Relaxed structures: MnFe2Pd3Ni6

One point defect at a time was put into MnFe2Pd3Ni6: Ni vacancy (next to 2 Fe, 2 Mn, 4 Ni and 4 Pd); Fe-on-Pd antisite (next to 2 Fe, 2 Mn, 6 Ni and 2 Pd). The perfect cell has 24 atoms. Its lattice was held, and the atoms relaxed.

A neutral Ni vacancy (next to 2 Fe, 2 Mn, 4 Ni and 4 Pd) in MnFe2Pd3Ni6 (Pm), 24-atom cell, spin-polarized, relaxed in PBEsol:
23
Lattice="-5.1388 3.6189 0.0055 -5.1388 -3.6189 0.0055 2.5611 0 7.6755" pbc="T T T"
Pd -6.539 -1.745 1.211
Pd -6.539 1.745 1.211
Ni -3.885 -1.764 1.328
Ni -3.885 1.764 1.328
Fe -7.777 0 2.614
Fe -2.618 0 2.6
Pd -0.006 0 2.605
Pd -5.158 0 2.667
Ni -3.818 -1.813 3.876
Ni -1.332 -1.798 3.868
Ni -3.818 1.813 3.876
Ni -1.332 1.798 3.868
Ni -7.698 0 5.05
Ni -2.575 0 5.07
Fe 0.076 0 5.146
Fe -5.01 0 5.191
Ni -3.811 -1.857 6.314
Ni -3.811 1.857 6.314
Pd -1.213 -1.863 6.417
Pd -1.213 1.863 6.417
Mn -2.609 0 7.602
Mn -7.714 0 7.676
Ni -0.022 0 7.665

A neutral Fe-on-Pd antisite (next to 2 Fe, 2 Mn, 6 Ni and 2 Pd) in MnFe2Pd3Ni6 (Pm), 24-atom cell, spin-polarized, relaxed in PBEsol:
24
Lattice="-5.1388 3.6189 0.0055 -5.1388 -3.6189 0.0055 2.5611 0 7.6755" pbc="T T T"
Ni -7.692 0.028 0.03
Ni -2.554 -0.028 0.025
Pd -6.475 -1.809 1.256
Ni -3.804 -1.809 1.342
Fe -6.517 1.809 1.287
Ni -3.864 1.809 1.28
Fe -7.738 0.028 2.593
Pd -5.136 0.032 2.607
Fe -2.6 -0.028 2.587
Pd 0.002 -0.032 2.601
Ni -1.359 -1.809 3.842
Ni -3.829 -1.809 3.879
Ni -3.81 1.809 3.883
Ni -1.316 1.809 3.852
Ni -7.737 -0.003 5.061
Fe -5.057 0.01 5.149
Ni -2.598 0.003 5.056
Fe 0.081 -0.01 5.143
Ni -3.863 -1.809 6.335
Pd -1.277 -1.809 6.385
Ni -3.855 1.809 6.383
Pd -1.264 1.809 6.372
Mn -2.598 0.019 7.642
Mn -2.598 3.6 7.642
